Relaxed structures from a DFT study of Cd on Si's site in Si3N4 (P31c)

They can include metastable forms and reference structures, such as a clean host or a free molecule. Learned potentials proposed many of the starting structures, and made any amorphous part.

A periodic cell (CdN48Si35, charge -2), relaxed in r2SCAN:
84
Lattice="3.8763 -6.7139 5.6197 -7.7525 0 5.6197 -3.8763 -6.7139 -5.6197" pbc="T T T"
N -3.844 -6.756 -3.99
N -2.704 -8.885 -2.604
N -6.348 -6.713 -2.573
N -2.545 -4.62 -2.585
N -5.061 -9.326 -1.312
N -8.787 -6.392 -1.263
N -1.02 -6.375 -1.256
N -1.139 -2.641 -1.273
Si -3.608 -8.368 -1.181
N -3.907 -6.641 -1.229
Si -5.53 -6.1 -1.158
Si -2.55 -5.579 -1.155
N -5.692 -4.38 -1.146
Cd -1.452 -10.134 -0.026
Si -6.169 -9.591 -0.004
Si -7.968 -7.252 0.004
Si -0.181 -7.25 -0.001
Si -5.245 -3.241 0.038
Si -2.305 -2.882 -0.003
N -6.328 -6.734 0.234
N -2.679 -4.564 0.23
N -2.904 -8.643 0.266
N -8.764 -7.043 1.55
N -1.057 -7.013 1.512
N -1.691 -2.306 1.525
N -5.612 -9.019 1.556
Si -10.299 -7.869 1.645
Si -2.604 -7.797 1.639
N -5.014 -4.039 1.557
Si -1.619 -0.555 1.644
Si 0.333 -11.757 1.697
Si -5.514 -7.283 1.665
N -3.916 -6.649 1.719
Si -3.571 -4.983 1.663
N -1.113 -11 1.87
N -0.033 -4.513 2.423
N -3.874 -11.176 2.504
N -7.718 -4.482 2.487
Si 1.548 -3.865 2.717
Si -4.097 -12.857 2.822
Si -5.224 -10.153 2.819
Si -7.974 -6.165 2.833
Si -0.231 -6.208 2.79
Si -6.167 -3.813 2.804
Si -9.067 -3.445 2.795
Si -1.347 -3.449 2.791
Si -2.302 -10.526 2.891
N -6.501 -11.318 3.033
N -2.654 -8.819 3.045
N 1.33 -6.925 3.019
N -2.639 -4.583 3.043
N -6.536 -2.132 3.028
N -6.329 -6.682 3.054
N 2.246 -4.669 3.974
N -1.027 -6.391 4.349
N -5.534 -4.379 4.314
N -4.97 -9.373 4.35
Si 2.232 -6.26 4.352
Si -6.468 -12.301 4.471
Si -3.55 -8.405 4.459
N -3.873 -6.702 4.485
Si -5.5 -6.111 4.471
Si -2.557 -5.577 4.463
Si -7.422 -1.723 4.46
N -7.554 -8.796 5.176
N -0.006 -8.944 5.311
N -3.856 -2.212 5.265
Si -6.169 -9.598 5.603
Si -0.218 -7.252 5.624
Si -5.191 -3.251 5.572
N 1.434 -6.748 5.82
N -2.662 -4.565 5.848
N -6.48 -2.127 5.825
N -6.542 -11.297 5.864
N -2.622 -8.776 5.86
N -6.315 -6.598 5.893
N -5.484 -9.048 7.123
N -5.022 -4.048 7.076
Si -5.517 -7.316 7.244
N -1.026 -6.999 7.161
Si -2.566 -7.801 7.281
N -3.892 -6.691 7.294
Si -3.585 -4.984 7.28
N -3.865 -6.767 10.076

A periodic cell (CdN48Si35), relaxed in r2SCAN:
84
Lattice="3.8763 -6.7139 5.6197 -7.7525 0 5.6197 -3.8763 -6.7139 -5.6197" pbc="T T T"
N -3.848 -6.758 -3.988
N -2.667 -8.882 -2.607
N -6.343 -6.706 -2.58
N -2.585 -4.597 -2.593
N -5.025 -9.336 -1.295
N -8.786 -6.388 -1.263
N -1.034 -6.361 -1.277
N -1.15 -2.631 -1.276
Si -3.583 -8.365 -1.206
N -3.904 -6.653 -1.225
Si -5.53 -6.108 -1.159
Si -2.565 -5.569 -1.161
N -5.662 -4.385 -1.167
Cd -1.356 -10.095 -0.072
Si -6.164 -9.595 -0.01
Si -7.965 -7.258 -0.003
Si -0.226 -7.187 0.001
Si -5.238 -3.247 0.035
Si -2.305 -2.884 0.002
N -2.78 -8.609 0.237
N -6.325 -6.737 0.228
N -2.676 -4.57 0.229
N -5.585 -9.021 1.54
N -8.769 -7.034 1.534
N -1.039 -7.008 1.528
N -1.686 -2.314 1.531
Si -10.29 -7.868 1.632
N -5.02 -4.055 1.552
Si -1.624 -0.572 1.647
Si 0.322 -11.769 1.692
Si -2.578 -7.789 1.668
Si -5.516 -7.288 1.655
N -3.904 -6.67 1.705
Si -3.571 -4.982 1.661
N -1.141 -10.985 1.826
N -0.019 -4.51 2.447
N -3.884 -11.181 2.51
N -7.738 -4.478 2.478
Si 1.559 -3.855 2.689
Si -4.097 -12.87 2.821
Si -5.236 -10.153 2.805
Si -7.976 -6.161 2.81
Si -0.226 -6.198 2.814
Si -6.178 -3.817 2.795
Si -9.078 -3.438 2.802
Si -1.348 -3.447 2.8
Si -2.323 -10.536 2.9
N -6.523 -11.308 3.034
N -2.655 -8.829 3.041
N 1.348 -6.889 3.015
N -6.336 -6.688 3.038
N -2.633 -4.59 3.042
N -6.544 -2.137 3.024
N 2.235 -4.66 3.995
N -4.983 -9.365 4.343
N -5.548 -4.389 4.307
N -1.025 -6.399 4.353
Si 2.246 -6.281 4.37
Si -5.499 -6.113 4.442
Si -6.459 -12.311 4.454
Si -3.543 -8.403 4.46
N -3.875 -6.704 4.474
Si -2.552 -5.58 4.463
Si -7.421 -1.733 4.459
N -7.536 -8.751 5.115
N -0.003 -8.946 5.315
N -3.852 -2.22 5.264
Si -6.136 -9.609 5.607
Si -0.22 -7.258 5.63
Si -5.191 -3.257 5.558
N -6.591 -11.277 5.841
N 1.435 -6.746 5.824
N -2.652 -4.569 5.846
N -6.481 -2.135 5.824
N -2.625 -8.789 5.855
N -6.324 -6.653 5.857
N -5.515 -9.044 7.125
N -5.028 -4.077 7.058
Si -5.512 -7.316 7.243
N -1.029 -7.002 7.163
Si -2.562 -7.813 7.278
N -3.892 -6.7 7.284
Si -3.58 -4.994 7.261
N -3.856 -6.766 10.076

A periodic cell (CdN48Si35, charge +2), relaxed in r2SCAN:
84
Lattice="3.8763 -6.7139 5.6197 -7.7525 0 5.6197 -3.8763 -6.7139 -5.6197" pbc="T T T"
N -3.847 -6.686 -4.007
N -2.696 -8.855 -2.684
N -6.3 -6.708 -2.579
N -2.623 -4.572 -2.605
N -1.686 -11.231 -1.411
Si -3.551 -8.376 -1.31
N -8.747 -6.368 -1.267
N -0.994 -6.279 -1.284
N -4.94 -9.393 -1.234
N -3.857 -6.698 -1.182
Si -5.505 -6.129 -1.15
Si -2.582 -5.529 -1.188
N -5.604 -4.402 -1.175
N -1.126 -2.632 -1.244
N -1.16 -8.495 -0.515
Si -6.166 -9.595 -0.001
Si -7.95 -7.268 -0.003
Si -2.281 -2.887 0.025
N -2.34 -8.542 0.061
Si -0.281 -7.04 0.085
Si -5.205 -3.273 0.055
N -6.3 -6.761 0.223
N -2.659 -4.571 0.229
Cd -3.028 -11.006 0.288
N -5.479 -9.036 1.516
N -8.755 -7.018 1.525
N -1.666 -2.302 1.548
Si 0.255 -11.667 1.639
Si -10.298 -7.813 1.591
Si -5.472 -7.295 1.638
N -1.015 -6.904 1.606
N -5.007 -4.086 1.571
Si -1.589 -0.565 1.639
N -1.156 -10.808 1.655
Si -2.488 -7.74 1.721
N -3.851 -6.703 1.653
Si -3.539 -4.994 1.662
N -3.815 -11.184 2.459
N -7.726 -4.473 2.475
N 0.034 -4.483 2.461
Si -4.061 -12.906 2.827
Si -5.207 -10.175 2.781
Si -7.939 -6.159 2.772
Si -6.156 -3.823 2.823
Si 1.619 -3.831 2.781
Si -1.302 -3.454 2.789
Si -2.187 -10.512 2.898
Si -0.163 -6.136 2.872
Si -9.07 -3.465 2.88
N -6.478 -11.315 3.007
N -2.624 -8.826 3.022
N 1.409 -6.839 3.008
N -6.316 -6.724 3.019
N -2.601 -4.585 3.042
N -6.525 -2.141 3.021
N -4.939 -9.368 4.328
Si -6.437 -12.316 4.418
Si -3.482 -8.371 4.446
N -0.99 -6.373 4.39
Si -5.499 -6.156 4.434
Si 2.292 -6.19 4.363
N -5.576 -4.425 4.356
Si -7.403 -1.716 4.448
N -3.858 -6.7 4.456
Si -2.539 -5.569 4.461
N 0.019 -8.965 5.32
N -3.844 -2.237 5.279
Si -0.201 -7.296 5.634
Si -5.201 -3.273 5.601
Si -5.668 -9.875 5.733
N -6.52 -11.283 5.819
N -2.603 -8.809 5.845
N -6.345 -6.873 5.788
N 1.443 -6.728 5.821
N -2.621 -4.569 5.849
N -6.457 -2.101 5.807
N -5.006 -4.093 7.113
N -5.465 -9.071 7.17
Si -5.49 -7.327 7.244
N -1.001 -7.018 7.166
N -3.875 -6.713 7.248
Si -3.554 -5.01 7.249
Si -2.541 -7.823 7.276
N -3.837 -6.742 10.046

A periodic cell (CdN48Si35, charge +2, atomic moments summing to 1.4 μB), relaxed in r2SCAN:
84
Lattice="3.8763 -6.7139 5.6197 -7.7525 0 5.6197 -3.8763 -6.7139 -5.6197" pbc="T T T"
N -3.842 -6.69 -4.009
N -2.621 -8.827 -2.645
N -6.307 -6.703 -2.587
N -2.62 -4.563 -2.606
N -1.7 -11.222 -1.415
Si -3.506 -8.34 -1.274
N -8.749 -6.369 -1.273
N -1.012 -6.305 -1.311
N -4.916 -9.368 -1.233
N -3.864 -6.674 -1.189
Si -5.503 -6.123 -1.16
Si -2.569 -5.531 -1.189
N -5.609 -4.396 -1.172
N -1.126 -2.62 -1.246
N -1.067 -8.765 -0.263
Si -6.157 -9.583 -0.007
Si -7.945 -7.262 -0.012
Si -0.316 -7.106 0.022
Si -2.276 -2.885 0.025
N -2.389 -8.625 0.116
Si -5.205 -3.269 0.055
N -6.296 -6.76 0.214
N -2.65 -4.567 0.228
Cd -3.063 -10.978 0.295
N -5.487 -9.03 1.518
N -8.752 -7.001 1.507
N -1.657 -2.293 1.548
Si 0.259 -11.671 1.646
Si -10.283 -7.804 1.597
Si -5.476 -7.288 1.633
N -1.023 -6.919 1.569
N -5.001 -4.083 1.571
Si -1.588 -0.555 1.638
N -1.169 -10.841 1.661
Si -2.505 -7.766 1.707
N -3.85 -6.704 1.652
Si -3.534 -4.994 1.655
N -3.826 -11.178 2.466
N -7.724 -4.461 2.466
N 0.043 -4.463 2.474
Si -4.065 -12.9 2.822
Si -5.214 -10.168 2.784
Si -7.949 -6.145 2.77
Si -0.175 -6.134 2.84
Si -6.156 -3.819 2.819
Si 1.629 -3.805 2.761
Si -1.303 -3.434 2.8
Si -2.196 -10.514 2.903
Si -9.068 -3.458 2.877
N -6.488 -11.309 3.009
N -2.623 -8.827 3.032
N 1.41 -6.808 2.996
N -6.322 -6.713 3.008
N -2.591 -4.579 3.036
N -6.518 -2.133 3.025
N -4.948 -9.361 4.328
Si -6.43 -12.312 4.42
Si -3.486 -8.368 4.45
N -0.992 -6.373 4.368
Si -5.512 -6.159 4.429
Si 2.296 -6.201 4.365
N -5.579 -4.425 4.355
N -3.864 -6.695 4.455
Si -2.541 -5.567 4.455
Si -7.399 -1.714 4.452
N 0.022 -8.962 5.322
N -3.841 -2.233 5.269
Si -0.207 -7.292 5.623
Si -5.197 -3.269 5.592
Si -5.69 -9.861 5.731
N -6.526 -11.281 5.82
N -2.605 -8.806 5.848
N -6.367 -6.903 5.765
N 1.44 -6.719 5.814
N -2.612 -4.563 5.842
N -6.459 -2.104 5.818
N -4.998 -4.088 7.105
N -5.477 -9.063 7.171
Si -5.501 -7.321 7.227
N -1.007 -7.003 7.154
N -3.881 -6.709 7.241
Si -3.547 -5.008 7.24
Si -2.543 -7.818 7.275
N -3.833 -6.736 10.046

A periodic cell (CdN48Si35, charge +4), relaxed in r2SCAN:
84
Lattice="3.8763 -6.7139 5.6197 -7.7525 0 5.6197 -3.8763 -6.7139 -5.6197" pbc="T T T"
N -3.87 -6.675 -4.009
N -2.715 -8.817 -2.639
N -6.342 -6.702 -2.568
N -2.646 -4.526 -2.563
N -8.771 -6.396 -1.252
N -1.06 -6.336 -1.292
N -5.014 -9.37 -1.241
Si -3.564 -8.39 -1.16
N -3.891 -6.684 -1.209
Si -5.512 -6.123 -1.15
Si -2.621 -5.547 -1.173
N -5.624 -4.402 -1.188
N -1.252 -2.333 -1.236
Si -6.169 -9.589 0.03
Si -7.929 -7.232 0.008
Si -5.255 -3.289 0.048
Si -0.3 -7 0.053
Si -2.375 -2.895 0.104
Cd -2.863 -11.014 0.198
N -2.694 -8.797 0.195
N -6.306 -6.736 0.236
N -2.643 -4.577 0.249
N -8.769 -6.965 1.519
N -5.027 -4.113 1.55
N -1.181 -10.857 1.643
N -5.577 -9.037 1.57
Si -2.577 -7.892 1.613
Si -5.493 -7.296 1.65
N -1.033 -7.027 1.561
N -1.696 -2.295 1.573
Si 0.251 -11.657 1.668
Si -10.289 -7.719 1.683
N -3.872 -6.727 1.678
Si -3.568 -5.046 1.666
Si -1.614 -0.553 1.696
Si 1.249 -3.526 2.036
N -3.845 -11.194 2.452
N -0.059 -4.475 2.455
N -7.766 -4.41 2.586
Si -4.093 -12.886 2.838
Si -5.221 -10.192 2.79
Si -0.227 -6.169 2.844
Si -7.968 -6.12 2.803
Si -6.138 -3.843 2.818
Si -2.229 -10.518 2.887
Si -9.127 -3.4 2.892
Si -1.43 -3.428 2.862
N -6.507 -11.355 3.04
N 1.407 -6.764 2.986
N -6.352 -6.695 3.02
N -2.619 -8.837 3.051
N -2.666 -4.597 3.056
N -6.459 -2.16 3.093
N -8.191 -9.524 4.087
N -4.952 -9.385 4.344
N -5.525 -4.437 4.327
Si -3.486 -8.391 4.45
Si 2.274 -7.126 4.379
N -1.01 -6.347 4.387
Si -5.499 -6.165 4.416
Si -6.442 -12.344 4.453
N -3.878 -6.725 4.486
Si -2.585 -5.576 4.472
Si -7.272 -1.794 4.536
N -8.11 -8.793 4.926
N -0.03 -8.952 5.334
N -3.847 -2.2 5.291
Si -5.053 -3.347 5.554
Si -0.288 -7.285 5.657
Si -5.615 -9.921 5.76
N -6.373 -6.775 5.792
N 1.405 -6.735 5.81
N -6.511 -11.311 5.85
N -2.644 -8.83 5.889
N -2.704 -4.563 5.858
N -6.509 -2.339 6.018
N -5.047 -4.169 7.091
N -5.513 -9.038 7.173
Si -5.507 -7.288 7.187
N -1.043 -7.006 7.184
Si -2.555 -7.843 7.311
N -3.889 -6.742 7.293
Si -3.571 -5.049 7.287
N -3.804 -6.838 10.118

A periodic cell (CdN48Si35, charge -1, atomic moments summing to 0.7 μB), relaxed in r2SCAN:
84
Lattice="3.8763 -6.7139 5.6197 -7.7525 0 5.6197 -3.8763 -6.7139 -5.6197" pbc="T T T"
N -3.846 -6.75 -3.986
N -2.683 -8.88 -2.607
N -6.344 -6.702 -2.576
N -2.557 -4.61 -2.581
N -5.037 -9.328 -1.298
N -8.786 -6.385 -1.261
N -1.028 -6.37 -1.263
N -1.143 -2.632 -1.268
Si -3.592 -8.359 -1.198
N -3.906 -6.644 -1.223
Si -5.529 -6.098 -1.157
Si -2.559 -5.569 -1.153
N -5.678 -4.378 -1.154
Cd -1.423 -10.136 -0.05
Si -6.165 -9.589 -0.005
Si -7.966 -7.251 0.002
Si -0.22 -7.204 0.015
Si -5.241 -3.242 0.04
Si -2.305 -2.88 0.005
N -2.806 -8.608 0.236
N -6.327 -6.731 0.232
N -2.674 -4.564 0.235
N -5.587 -9.015 1.547
N -8.767 -7.034 1.544
N -1.049 -7.012 1.534
N -1.688 -2.304 1.533
Si -10.296 -7.861 1.639
N -5.017 -4.044 1.559
Si -1.619 -0.557 1.647
Si 0.328 -11.757 1.706
Si -2.596 -7.788 1.658
Si -5.514 -7.279 1.66
N -3.911 -6.654 1.71
Si -3.57 -4.979 1.665
N -1.116 -10.971 1.846
N -0.028 -4.509 2.433
N -3.874 -11.172 2.51
N -7.724 -4.477 2.487
Si 1.55 -3.858 2.701
Si -4.095 -12.856 2.824
Si -5.226 -10.151 2.812
Si -7.976 -6.158 2.823
Si -0.225 -6.197 2.811
Si -6.17 -3.81 2.804
Si -9.069 -3.443 2.809
Si -1.345 -3.444 2.799
Si -2.303 -10.527 2.896
N -6.51 -11.306 3.036
N -2.661 -8.821 3.043
N 1.34 -6.903 3.02
N -6.336 -6.689 3.049
N -2.634 -4.583 3.046
N -6.539 -2.13 3.029
N 2.247 -4.66 3.978
N -4.986 -9.357 4.348
N -5.543 -4.384 4.316
N -1.028 -6.392 4.354
Si 2.241 -6.266 4.363
Si -6.463 -12.303 4.463
Si -3.547 -8.398 4.463
N -3.876 -6.699 4.483
Si -5.5 -6.112 4.455
Si -2.556 -5.575 4.466
Si -7.42 -1.723 4.462
N -7.54 -8.774 5.162
N -0.004 -8.942 5.318
N -3.852 -2.213 5.269
Si -6.132 -9.619 5.622
Si -0.219 -7.252 5.63
Si -5.19 -3.251 5.567
N 1.435 -6.743 5.823
N -2.656 -4.563 5.85
N -6.478 -2.126 5.826
N -6.567 -11.288 5.857
N -2.624 -8.78 5.86
N -6.321 -6.651 5.868
N -5.498 -9.046 7.134
N -5.027 -4.063 7.067
N -1.027 -6.995 7.165
Si -2.562 -7.803 7.282
Si -5.51 -7.316 7.251
N -3.891 -6.692 7.291
Si -3.581 -4.985 7.273
N -3.86 -6.762 10.078

A periodic cell (CdN48Si35, charge +1, atomic moments summing to 0.7 μB), relaxed in r2SCAN:
84
Lattice="3.8763 -6.7139 5.6197 -7.7525 0 5.6197 -3.8763 -6.7139 -5.6197" pbc="T T T"
N -3.843 -6.697 -4.009
N -2.638 -8.843 -2.648
N -6.31 -6.706 -2.585
N -2.614 -4.572 -2.609
N -1.665 -11.274 -1.445
N -8.755 -6.369 -1.271
N -1.002 -6.271 -1.294
N -1.127 -2.633 -1.251
N -4.915 -9.36 -1.233
Si -3.475 -8.349 -1.249
N -3.863 -6.676 -1.192
Si -5.5 -6.127 -1.16
Si -2.566 -5.532 -1.185
N -5.618 -4.397 -1.165
N -0.984 -8.708 -0.322
Si -6.152 -9.584 -0.012
Si -7.951 -7.261 -0.007
Si -0.33 -7.11 0.048
Si -2.281 -2.883 0.024
N -2.348 -8.599 0.11
Si -5.208 -3.269 0.057
N -6.302 -6.758 0.215
N -2.664 -4.562 0.227
Cd -2.95 -10.921 0.27
N -5.494 -9.028 1.517
N -8.755 -7.008 1.517
N -1.658 -2.299 1.548
Si 0.261 -11.679 1.648
Si -10.288 -7.818 1.606
Si -5.478 -7.285 1.635
N -1.044 -6.874 1.589
N -5.002 -4.079 1.574
Si -1.59 -0.562 1.638
N -1.153 -10.842 1.692
Si -2.498 -7.759 1.68
N -3.858 -6.698 1.657
Si -3.533 -4.993 1.66
N -3.821 -11.176 2.461
N -7.722 -4.466 2.459
N 0.042 -4.465 2.466
Si -4.068 -12.893 2.822
Si -5.21 -10.171 2.776
Si -7.954 -6.147 2.784
Si -0.176 -6.128 2.848
Si -6.159 -3.824 2.818
Si 1.634 -3.83 2.789
Si -1.29 -3.437 2.804
Si -2.198 -10.507 2.908
Si -9.067 -3.466 2.864
N -6.479 -11.318 3
N -2.632 -8.819 3.024
N 1.387 -6.856 2.997
N -6.324 -6.713 3.012
N -2.598 -4.569 3.044
N -6.522 -2.139 3.021
N -4.96 -9.357 4.321
Si 2.281 -6.211 4.349
Si -6.449 -12.316 4.417
Si -3.492 -8.367 4.445
N -0.994 -6.37 4.379
Si -5.519 -6.159 4.437
N -5.581 -4.424 4.355
N -3.868 -6.692 4.459
Si -2.54 -5.566 4.456
Si -7.401 -1.723 4.45
N 0.016 -8.958 5.325
N -3.841 -2.232 5.272
Si -0.203 -7.283 5.628
Si -5.197 -3.271 5.596
Si -5.757 -9.833 5.707
N -6.536 -11.286 5.815
N -2.608 -8.803 5.845
N -6.369 -6.894 5.774
N 1.446 -6.737 5.816
N -2.623 -4.562 5.843
N -6.458 -2.106 5.815
N -5.004 -4.09 7.103
N -5.48 -9.07 7.158
Si -5.512 -7.327 7.23
N -1.01 -7.006 7.159
N -3.888 -6.712 7.245
Si -3.557 -5.008 7.244
Si -2.548 -7.818 7.274
N -3.84 -6.755 10.042

A periodic cell (CdN48Si35, charge +3, atomic moments summing to 0.7 μB), relaxed in r2SCAN:
84
Lattice="3.8763 -6.7139 5.6197 -7.7525 0 5.6197 -3.8763 -6.7139 -5.6197" pbc="T T T"
N -3.871 -6.69 -4.018
N -2.724 -8.819 -2.659
N -6.343 -6.704 -2.569
N -2.627 -4.547 -2.58
N -5.017 -9.368 -1.267
N -8.778 -6.394 -1.26
N -1.053 -6.396 -1.302
N -1.248 -2.329 -1.269
Si -3.556 -8.395 -1.177
N -3.882 -6.687 -1.215
Si -5.502 -6.122 -1.154
Si -2.587 -5.568 -1.187
N -5.626 -4.403 -1.185
N -0.761 -9.618 -0.935
Si -6.16 -9.586 0.018
Si -7.925 -7.221 -0.002
Si -0.25 -7.114 0.009
Si -5.257 -3.284 0.043
Si -2.365 -2.903 0.07
Cd -2.852 -11.035 0.2
N -2.726 -8.816 0.199
N -6.297 -6.734 0.233
N -2.629 -4.585 0.229
N -1.012 -7.064 1.536
N -8.759 -6.971 1.51
N -5.013 -4.108 1.542
N -1.699 -2.297 1.549
N -5.575 -9.032 1.555
Si -2.567 -7.905 1.613
Si -5.483 -7.295 1.649
Si -3.555 -5.045 1.649
Si 0.257 -11.673 1.653
N -1.189 -10.888 1.673
Si -10.284 -7.722 1.669
N -3.857 -6.727 1.666
Si -1.616 -0.556 1.69
Si 1.264 -3.536 2.048
N -0.056 -4.48 2.437
N -3.861 -11.188 2.459
N -7.754 -4.414 2.592
Si -4.095 -12.881 2.837
Si -5.231 -10.167 2.807
Si -0.217 -6.181 2.812
Si -7.968 -6.126 2.808
Si -6.133 -3.84 2.807
Si -9.13 -3.4 2.809
Si -1.424 -3.43 2.838
Si -2.244 -10.521 2.895
N -6.34 -6.686 3.019
N 1.424 -6.734 2.988
N -2.653 -4.605 3.043
N -6.528 -11.318 3.055
N -2.639 -8.842 3.06
N -6.452 -2.156 3.076
N -4.996 -9.363 4.342
N -5.5 -4.419 4.311
Si 2.283 -7.123 4.374
N -1 -6.352 4.363
Si -5.486 -6.144 4.419
Si -6.446 -12.314 4.475
Si -3.531 -8.412 4.462
N -3.87 -6.724 4.482
Si -2.576 -5.583 4.464
Si -7.27 -1.791 4.516
N -7.676 -8.908 5.167
N -0.025 -8.956 5.317
N -3.835 -2.191 5.276
Si -5.052 -3.329 5.542
Si -6.03 -9.707 5.642
Si -0.289 -7.289 5.642
N -6.346 -6.693 5.811
N 1.404 -6.743 5.804
N -2.685 -4.562 5.85
N -6.533 -11.308 5.856
N -2.636 -8.819 5.88
N -6.498 -2.33 5.997
N -5.572 -9.008 7.138
N -5.028 -4.144 7.084
Si -5.499 -7.268 7.184
N -1.037 -7 7.173
Si -2.552 -7.837 7.298
N -3.875 -6.728 7.294
Si -3.558 -5.033 7.286
N -3.795 -6.836 10.108

A periodic cell (CdN48Si35, charge -4), relaxed in r2SCAN:
84
Lattice="3.8763 -6.7139 5.6197 -7.7525 0 5.6197 -3.8763 -6.7139 -5.6197" pbc="T T T"
N -3.851 -6.744 -3.976
N -2.687 -8.879 -2.589
N -6.333 -6.713 -2.577
N -2.557 -4.683 -2.555
N -5.046 -9.319 -1.306
N -8.773 -6.372 -1.266
N -1.05 -6.412 -1.251
N -3.921 -6.659 -1.205
Si -5.532 -6.087 -1.156
N -1.12 -2.674 -1.225
Si -3.588 -8.377 -1.146
Si -2.564 -5.612 -1.129
N -5.722 -4.375 -1.138
Cd -1.381 -10.093 -0.031
Si -6.159 -9.579 0
Si -7.965 -7.234 0.007
Si -0.172 -7.195 0.037
Si -5.278 -3.219 0.03
Si -2.309 -2.886 0.014
N -6.326 -6.727 0.243
N -2.681 -4.569 0.237
N -2.888 -8.645 0.302
N -1.08 -7.007 1.537
N -1.684 -2.296 1.531
N -5.609 -9.016 1.565
N -8.759 -7.033 1.557
N -5.019 -4.029 1.554
Si -1.616 -0.548 1.623
Si 0.302 -11.731 1.712
Si -10.299 -7.853 1.663
Si -2.621 -7.822 1.723
Si -5.505 -7.277 1.681
N -3.92 -6.636 1.704
Si -3.574 -4.977 1.671
N -1.115 -10.927 1.911
N -3.845 -11.199 2.424
N -0.012 -4.502 2.422
N -7.718 -4.492 2.537
Si 1.57 -3.874 2.72
Si -4.073 -12.85 2.81
Si -5.193 -10.199 2.797
Si -0.144 -6.235 2.757
Si -6.168 -3.79 2.805
Si -1.317 -3.439 2.789
Si -2.337 -10.439 2.917
N 1.415 -6.939 2.894
Si -7.975 -6.174 2.861
Si -9.098 -3.495 2.864
N -6.49 -11.339 3.003
N -2.618 -4.543 3.025
N -2.771 -8.781 3.137
N -6.327 -6.681 3.066
N -6.52 -2.116 3.052
N 2.248 -4.663 3.996
N -0.984 -6.366 4.33
Si 2.241 -6.291 4.251
N -5.523 -4.324 4.299
N -4.963 -9.617 4.359
N -3.874 -6.576 4.423
Si -2.526 -5.556 4.431
Si -6.474 -12.287 4.463
Si -5.515 -6.06 4.494
Si -7.421 -1.723 4.469
Si -3.921 -8.306 4.826
N -7.493 -8.729 5.212
N -0.006 -8.952 5.306
N -3.846 -2.191 5.267
Si -6.129 -9.588 5.635
Si -0.2 -7.249 5.598
Si -5.184 -3.231 5.572
N 1.459 -6.766 5.778
N -2.629 -4.546 5.834
N -6.471 -2.106 5.843
N -6.603 -11.307 5.86
N -2.619 -8.767 5.916
N -6.426 -6.359 5.913
Si -5.371 -7.46 6.875
N -4.991 -4.018 7.076
N -5.596 -9.174 7.242
N -0.977 -7.016 7.161
Si -2.528 -7.783 7.306
N -3.83 -6.673 7.302
Si -3.568 -4.993 7.255
N -3.854 -6.774 10.069

A periodic cell (CdN48Si35, charge -3, atomic moments summing to 0.4 μB), relaxed in r2SCAN:
84
Lattice="3.8763 -6.7139 5.6197 -7.7525 0 5.6197 -3.8763 -6.7139 -5.6197" pbc="T T T"
N -3.85 -6.742 -3.98
N -2.696 -8.878 -2.589
N -6.339 -6.713 -2.574
N -2.549 -4.653 -2.565
N -5.051 -9.32 -1.306
N -8.779 -6.376 -1.261
N -1.04 -6.396 -1.251
Si -3.597 -8.37 -1.153
N -3.915 -6.65 -1.209
Si -5.532 -6.095 -1.153
N -1.127 -2.656 -1.248
Si -2.558 -5.595 -1.139
N -5.706 -4.379 -1.134
Cd -1.418 -10.116 -0.025
Si -6.166 -9.578 -0.004
Si -7.968 -7.24 0.01
Si -0.184 -7.219 0.025
Si -5.253 -3.23 0.041
Si -2.303 -2.885 0.006
N -6.329 -6.727 0.243
N -2.678 -4.566 0.236
N -2.899 -8.642 0.3
N -1.074 -7.013 1.534
N -1.679 -2.299 1.525
N -5.613 -9.015 1.559
N -8.763 -7.037 1.557
N -5.013 -4.033 1.561
Si -1.617 -0.55 1.634
Si 0.318 -11.736 1.709
Si -10.302 -7.856 1.66
Si -2.619 -7.804 1.696
Si -5.513 -7.277 1.678
N -3.921 -6.637 1.715
Si -3.57 -4.976 1.672
N -1.107 -10.939 1.905
N -0.015 -4.504 2.424
N -3.858 -11.186 2.458
N -7.716 -4.487 2.516
Si 1.565 -3.863 2.719
Si -4.084 -12.851 2.819
Si -5.216 -10.183 2.797
Si -0.185 -6.215 2.774
Si -6.166 -3.802 2.81
Si -9.081 -3.472 2.833
Si -1.324 -3.438 2.79
Si -2.322 -10.481 2.918
N 1.383 -6.926 2.948
Si -7.975 -6.169 2.852
N -6.495 -11.335 3.015
N -2.621 -4.552 3.031
N -6.522 -2.122 3.043
N -2.733 -8.793 3.118
N -6.33 -6.685 3.07
N 2.252 -4.666 3.983
N -4.978 -9.502 4.339
N -0.997 -6.374 4.339
Si 2.242 -6.276 4.306
N -5.528 -4.353 4.312
N -3.865 -6.624 4.444
Si -2.534 -5.556 4.442
Si -6.469 -12.29 4.47
Si -5.504 -6.09 4.492
Si -7.419 -1.723 4.465
Si -3.708 -8.364 4.606
N -7.52 -8.756 5.205
N 0.001 -8.946 5.308
N -3.853 -2.198 5.266
Si -6.143 -9.59 5.619
Si -0.211 -7.25 5.614
Si -5.189 -3.238 5.574
N 1.446 -6.755 5.798
N -2.643 -4.55 5.838
N -6.477 -2.111 5.839
N -6.572 -11.296 5.866
N -2.611 -8.775 5.889
N -6.387 -6.457 5.916
Si -5.456 -7.369 7.095
N -5.001 -4.028 7.079
N -5.53 -9.112 7.182
N -1.003 -7.004 7.163
Si -2.549 -7.794 7.291
N -3.857 -6.677 7.301
Si -3.574 -4.987 7.263
N -3.855 -6.769 10.076
